Relaxed structures: Ga3AlN3As

In Ga3AlN3As, every As atom was replaced by P or Sb. Each began in the structure of Ga3AlN3As, and the atoms and the lattice relaxed within its symmetry.

Ga3AlN3P (P3m1), relaxed in PBE (VASP):
{"group": "P3m1", "cell": {"a": 3.343, "c": 11.163}, "sites": [["Al", "1b", "1/3", "2/3", 0.5341], ["Ga", "1b", "1/3", "2/3", 0.9888], ["Ga", "1c", "2/3", "1/3", 0.2187], ["Ga", "1c", "2/3", "1/3", 0.7578], ["N", "1b", "1/3", "2/3", 0.8104], ["N", "1c", "2/3", "1/3", 0.0419], ["N", "1c", "2/3", "1/3", 0.5786], ["P", "1b", "1/3", "2/3", 0.3198]]}

Ga3AlN3Sb (P3m1), relaxed in PBE (VASP):
{"group": "P3m1", "cell": {"a": 3.18, "c": 14.424}, "sites": [["Al", "1b", "1/3", "2/3", 0.5861], ["Ga", "1b", "1/3", "2/3", 0.9472], ["Ga", "1c", "2/3", "1/3", 0.1331], ["Ga", "1c", "2/3", "1/3", 0.7644], ["N", "1b", "1/3", "2/3", 0.809], ["N", "1c", "2/3", "1/3", 0.6257], ["N", "1c", "2/3", "1/3", 0.9912], ["Sb", "1b", "1/3", "2/3", 0.3934]]}

Ga3AlN3Sb (P3m1), held on the lattice of Ga3AlN3As, relaxed in PBE (VASP):
{"group": "P3m1", "cell": {"a": 3.351, "c": 11.478}, "sites": [["Al", "1b", "1/3", "2/3", 0.5704], ["Ga", "1b", "1/3", "2/3", 0.9746], ["Ga", "1c", "2/3", "1/3", 0.1833], ["Ga", "1c", "2/3", "1/3", 0.7675], ["N", "1b", "1/3", "2/3", 0.8034], ["N", "1c", "2/3", "1/3", 0.0117], ["N", "1c", "2/3", "1/3", 0.5972], ["Sb", "1b", "1/3", "2/3", 0.3419]]}
